Relaxed structures: Ti2Sn

In Ti2Sn, every Ti atom was replaced by Mg, Mn or Ga. Each began in the structure of Ti2Sn, and the atoms and the lattice relaxed within its symmetry.

Ti2Sn (P63/mmc), relaxed in revTPSS (VASP):
{"group": "P6_3/mmc", "cell": {"a": 4.694, "c": 5.575}, "sites": [["Sn", "2c", "1/3", "2/3", 0.25], ["Ti", "2a", 0, 0, 0], ["Ti", "2d", "1/3", "2/3", 0.75]]}

Mg2Sn (P63/mmc), relaxed in PBEsol (VASP):
{"group": "P6_3/mmc", "cell": {"a": 5.006, "c": 6.197}, "sites": [["Mg", "2a", 0, 0, 0], ["Mg", "2d", "1/3", "2/3", 0.75], ["Sn", "2c", "1/3", "2/3", 0.25]]}

Mg2Sn (P63/mmc), relaxed in revTPSS (VASP):
{"group": "P6_3/mmc", "cell": {"a": 5.029, "c": 6.209}, "sites": [["Mg", "2a", 0, 0, 0], ["Mg", "2d", "1/3", "2/3", 0.75], ["Sn", "2c", "1/3", "2/3", 0.25]]}

Mn2Sn (P63/mmc), spin-polarized, relaxed in PBEsol (VASP):
{"group": "P6_3/mmc", "cell": {"a": 4.425, "c": 5.369}, "sites": [["Mn", "2a", 0, 0, 0], ["Mn", "2d", "1/3", "2/3", 0.75], ["Sn", "2c", "1/3", "2/3", 0.25]]}

Mn2Sn (P63/mmc), spin-polarized, relaxed in revTPSS (VASP):
{"group": "P6_3/mmc", "cell": {"a": 4.44, "c": 5.402}, "sites": [["Mn", "2a", 0, 0, 0], ["Mn", "2d", "1/3", "2/3", 0.75], ["Sn", "2c", "1/3", "2/3", 0.25]]}

Ga2Sn (P63/mmc), relaxed in PBEsol (VASP):
{"group": "P6_3/mmc", "cell": {"a": 4.967, "c": 5.897}, "sites": [["Ga", "2a", 0, 0, 0], ["Ga", "2d", "1/3", "2/3", 0.75], ["Sn", "2c", "1/3", "2/3", 0.25]]}

Ga2Sn (P63/mmc), relaxed in revTPSS (VASP):
{"group": "P6_3/mmc", "cell": {"a": 4.948, "c": 5.875}, "sites": [["Ga", "2a", 0, 0, 0], ["Ga", "2d", "1/3", "2/3", 0.75], ["Sn", "2c", "1/3", "2/3", 0.25]]}

Mg2Sn (P63/mmc), held on the lattice of Ti2Sn, relaxed in PBEsol (VASP):
{"group": "P6_3/mmc", "cell": {"a": 4.692, "c": 5.568}, "sites": [["Mg", "2a", 0, 0, 0], ["Mg", "2d", "1/3", "2/3", 0.75], ["Sn", "2c", "1/3", "2/3", 0.25]]}

Mg2Sn (P63/mmc), held on the lattice of Ti2Sn, relaxed in revTPSS (VASP):
{"group": "P6_3/mmc", "cell": {"a": 4.694, "c": 5.575}, "sites": [["Mg", "2a", 0, 0, 0], ["Mg", "2d", "1/3", "2/3", 0.75], ["Sn", "2c", "1/3", "2/3", 0.25]]}
